Relaxed structures: V2O3

Hydrostatic pressure was applied to V2O3. The atoms and the lattice relaxed at each pressure.

V2O3 (R-3c), at 3 GPa, spin-polarized, relaxed in r2SCAN (VASP):
{"group": "R-3c", "cell": {"a": 4.959, "c": 13.99}, "sites": [["O", "18e", 0, 0.3121, 0.25], ["V", "12c", 0, 0, 0.1527]]}

V2O3 (R-3c), at 3 GPa, spin-polarized, relaxed in PBEsol (VASP) (doubtful):
{"group": "R-3c", "cell": {"a": 4.758, "c": 14.211}, "sites": [["O", "18e", 0, 0.3263, 0.25], ["V", "12c", 0, 0, 0.1603]]}

V2O3 (R-3c), at 6 GPa, spin-polarized, relaxed in r2SCAN (VASP):
{"group": "R-3c", "cell": {"a": 4.937, "c": 13.946}, "sites": [["O", "18e", 0, 0.3128, 0.25], ["V", "12c", 0, 0, 0.1529]]}

V2O3 (R-3c), at 6 GPa, spin-polarized, relaxed in PBEsol (VASP) (doubtful):
{"group": "R-3c", "cell": {"a": 4.737, "c": 14.182}, "sites": [["O", "18e", 0, 0.327, 0.75], ["V", "12c", 0, 0, 0.1604]]}

V2O3 (R-3c), at 9 GPa, spin-polarized, relaxed in r2SCAN (VASP):
{"group": "R-3c", "cell": {"a": 4.917, "c": 13.899}, "sites": [["O", "18e", 0, 0.3132, 0.75], ["V", "12c", 0, 0, 0.153]]}

V2O3 (R-3c), at 9 GPa, spin-polarized, relaxed in PBEsol (VASP) (doubtful):
{"group": "R-3c", "cell": {"a": 4.716, "c": 14.154}, "sites": [["O", "18e", 0, 0.3277, 0.75], ["V", "12c", 0, 0, 0.1606]]}
